Relaxed structures: GaAlP2

A uniaxial stress strained GaAlP2 along [0001]. Positive strain is tensile. The atoms and the rest of the lattice relaxed, so that the only stress is the imposed one.

GaAlP2 (P3m1), relaxed in revPBE (GPAW):
{"group": "P3m1", "cell": {"a": 3.922, "c": 6.444}, "sites": [["Al", "1a", 0, 0, 0.0013], ["Ga", "1b", "1/3", "2/3", 0.4995], ["P", "1a", 0, 0, 0.6279], ["P", "1b", "1/3", "2/3", 0.1233]]}

GaAlP2 (P3m1), relaxed in BLYP (SIESTA):
{"group": "P3m1", "cell": {"a": 3.963, "c": 6.523}, "sites": [["Al", "1a", 0, 0, 0.0015], ["Ga", "1b", "1/3", "2/3", 0.4991], ["P", "1a", 0, 0, 0.6279], ["P", "1b", "1/3", "2/3", 0.1235]]}

GaAlP2 (P3m1), -1.6% uniaxial strain along [0001], relaxed in PBE (Quantum ESPRESSO):
{"group": "P3m1", "cell": {"a": 3.895, "c": 6.279}, "sites": [["Al", "1a", 0, 0, 0.0026], ["Ga", "1b", "1/3", "2/3", 0.5009], ["P", "1a", 0, 0, 0.6254], ["P", "1b", "1/3", "2/3", 0.1231]]}

GaAlP2 (P3m1), -1.6% uniaxial strain along [0001], relaxed in r2SCAN (VASP):
{"group": "P3m1", "cell": {"a": 3.863, "c": 6.244}, "sites": [["Al", "1a", 0, 0, 0.0023], ["Ga", "1b", "1/3", "2/3", 0.5006], ["P", "1a", 0, 0, 0.625], ["P", "1b", "1/3", "2/3", 0.124]]}

GaAlP2 (P3m1), -1.6% uniaxial strain along [0001], relaxed in BLYP (SIESTA):
{"group": "P3m1", "cell": {"a": 3.973, "c": 6.417}, "sites": [["Al", "1a", 0, 0, 0.0027], ["Ga", "1b", "1/3", "2/3", 0.5001], ["P", "1a", 0, 0, 0.6268], ["P", "1b", "1/3", "2/3", 0.1223]]}

GaAlP2 (P3m1), -0.8% uniaxial strain along [0001], relaxed in PBE (Quantum ESPRESSO):
{"group": "P3m1", "cell": {"a": 3.891, "c": 6.331}, "sites": [["Al", "1a", 0, 0, 0.0019], ["Ga", "1b", "1/3", "2/3", 0.5003], ["P", "1a", 0, 0, 0.626], ["P", "1b", "1/3", "2/3", 0.1239]]}

GaAlP2 (P3m1), -0.8% uniaxial strain along [0001], relaxed in r2SCAN (VASP):
{"group": "P3m1", "cell": {"a": 3.857, "c": 6.295}, "sites": [["Al", "1a", 0, 0, 0.0016], ["Ga", "1b", "1/3", "2/3", 0.4999], ["P", "1a", 0, 0, 0.6256], ["P", "1b", "1/3", "2/3", 0.1248]]}

GaAlP2 (P3m1), -0.8% uniaxial strain along [0001], relaxed in BLYP (SIESTA):
{"group": "P3m1", "cell": {"a": 3.968, "c": 6.469}, "sites": [["Al", "1a", 0, 0, 0.0021], ["Ga", "1b", "1/3", "2/3", 0.4996], ["P", "1a", 0, 0, 0.6274], ["P", "1b", "1/3", "2/3", 0.1229]]}

GaAlP2 (P3m1), +0.8% uniaxial strain along [0001], relaxed in PBE (Quantum ESPRESSO):
{"group": "P3m1", "cell": {"a": 3.877, "c": 6.433}, "sites": [["Al", "1a", 0, 0, 0.0004], ["Ga", "1b", "1/3", "2/3", 0.4991], ["P", "1a", 0, 0, 0.6271], ["P", "1b", "1/3", "2/3", 0.1254]]}

GaAlP2 (P3m1), +0.8% uniaxial strain along [0001], relaxed in r2SCAN (VASP):
{"group": "P3m1", "cell": {"a": 3.846, "c": 6.396}, "sites": [["Al", "1a", 0, 0, 0.0003], ["Ga", "1b", "1/3", "2/3", 0.4987], ["P", "1a", 0, 0, 0.6267], ["P", "1b", "1/3", "2/3", 0.1263]]}

GaAlP2 (P3m1), +0.8% uniaxial strain along [0001], relaxed in BLYP (SIESTA):
{"group": "P3m1", "cell": {"a": 3.959, "c": 6.574}, "sites": [["Al", "1a", 0, 0, 0.0009], ["Ga", "1b", "1/3", "2/3", 0.4988], ["P", "1a", 0, 0, 0.6283], ["P", "1b", "1/3", "2/3", 0.124]]}

GaAlP2 (P3m1), +1.6% uniaxial strain along [0001], relaxed in PBE (Quantum ESPRESSO):
{"group": "P3m1", "cell": {"a": 3.872, "c": 6.484}, "sites": [["Al", "1a", 0, 0, 0.9998], ["Ga", "1b", "1/3", "2/3", 0.4985], ["P", "1a", 0, 0, 0.6276], ["P", "1b", "1/3", "2/3", 0.126]]}

GaAlP2 (P3m1), +1.6% uniaxial strain along [0001], relaxed in revPBE (GPAW):
{"group": "P3m1", "cell": {"a": 3.911, "c": 6.547}, "sites": [["Al", "1a", 0, 0, 0], ["Ga", "1b", "1/3", "2/3", 0.4984], ["P", "1a", 0, 0, 0.6289], ["P", "1b", "1/3", "2/3", 0.1246]]}

GaAlP2 (P3m1), +1.6% uniaxial strain along [0001], relaxed in r2SCAN (VASP):
{"group": "P3m1", "cell": {"a": 3.841, "c": 6.447}, "sites": [["Al", "1a", 0, 0, 0.9997], ["Ga", "1b", "1/3", "2/3", 0.4982], ["P", "1a", 0, 0, 0.6272], ["P", "1b", "1/3", "2/3", 0.1269]]}

GaAlP2 (P3m1), +1.6% uniaxial strain along [0001], relaxed in BLYP (SIESTA):
{"group": "P3m1", "cell": {"a": 3.955, "c": 6.626}, "sites": [["Al", "1a", 0, 0, 0.0005], ["Ga", "1b", "1/3", "2/3", 0.4984], ["P", "1a", 0, 0, 0.6287], ["P", "1b", "1/3", "2/3", 0.1244]]}

GaAlP2 (P3m1), +1.6% uniaxial strain along [0001], other dimensions held, relaxed in PBE (Quantum ESPRESSO):
{"group": "P3m1", "cell": {"a": 3.883, "c": 6.484}, "sites": [["Al", "1a", 0, 0, 0], ["Ga", "1b", "1/3", "2/3", 0.4987], ["P", "1a", 0, 0, 0.6275], ["P", "1b", "1/3", "2/3", 0.1258]]}

GaAlP2 (P3m1), +1.6% uniaxial strain along [0001], other dimensions held, relaxed in r2SCAN (VASP):
{"group": "P3m1", "cell": {"a": 3.852, "c": 6.447}, "sites": [["Al", "1a", 0, 0, 0.9999], ["Ga", "1b", "1/3", "2/3", 0.4984], ["P", "1a", 0, 0, 0.6271], ["P", "1b", "1/3", "2/3", 0.1266]]}

GaAlP2 (P3m1), +1.6% uniaxial strain along [0001], other dimensions held, relaxed in BLYP (SIESTA):
{"group": "P3m1", "cell": {"a": 3.965, "c": 6.626}, "sites": [["Al", "1a", 0, 0, 0.0007], ["Ga", "1b", "1/3", "2/3", 0.4985], ["P", "1a", 0, 0, 0.6286], ["P", "1b", "1/3", "2/3", 0.1242]]}
